Computed properties of Sr2AuCu (Fm-3m)

This crystal was derived from Ca2AuCu (Fm-3m) by replacing Ca by Sr.

r2SCAN: meta-GGA DFT (our DFT code), gave the structure
HSE06: hybrid DFT (our DFT code), relaxed for itself

Computing times, on virtual CPUs of a shared AMD EPYC server
Method | k-points | One run
r2SCAN (our DFT code) | 9×9×9 | 25 s on 1 CPU
SCAN (GPAW) | 9×9×9 | not given
HSE06 (our DFT code) | 7×7×7 | 27 s on 4 CPUs
One run is the wall time to compute the 4-atom cell from scratch, at fixed geometry with those k-points, plus any analysis of its bands, orbitals and charges, which differs between methods.

The plasma energy is the unscreened one, from the bands' slopes on the Fermi surface, which was sampled on a fine grid of its own, and not on the k-mesh. It is not the plasmon's energy, which is shifted by transitions between bands. Among metals that have been measured, Drude fits to optical data mostly come within 10% of such values for simple and noble metals. They are up to about 40% lower for transition metals and their compounds, and lower still for strongly correlated ones. Spin-orbit coupling can matter with Au: in tests on metals with 5d elements, it lowered the plasma energy by 5% typically and 17% at most. The resistivity is only the part that phonons cause in a perfect, ordered crystal, by the Boltzmann equation with harmonic phonons and no thermal expansion. ABINIT's is scaled to our DFT code's PBEsol plasma energy. In tests, half of 74 compounds measured 1.1 to 2 times r2SCAN's value, or 1.2 to 2.1 times PBEsol's, in part from their defects. A quarter measured more, carbides often several times as much, and a few about a third less than was computed. Spin-orbit coupling is left out, and can matter with Au: in tests with Ta, W, Re, Ir and Pt, leaving it out put the resistivity 4 to 36% low. HSE06 tends to make a metal's bands too wide and its moments too large, so a GGA is often nearer to measurement.

Method | Formation energy (eV/atom) | Volume per atom (Å³) | Resistivity from phonons at 300 K (mean over directions), in μΩ cm | Drude plasma energy (mean over directions), in eV
r2SCAN | −0.333 | 27.04 | 15.8 | 5.67
HSE06 | −0.308 | 28.41 | n/a | n/a

It has no band gap in r2SCAN, and the states at the Fermi level are mainly Sr s and Sr d. It has none in HSE06 either.

At 0 K, r2SCAN finds no imaginary vibration in a supercell of 32 atoms.

The crystal is cubic (Fm-3m). Its primitive cell in fractional coordinates:
a, b, c = 5.348, 5.348, 5.348 Å; α, β, γ = 60°, 60°, 60°
Sr 0.25 0.25 0.25
Sr 0.75 0.75 0.75
Cu 0 0 0
Au 0.5 0.5 0.5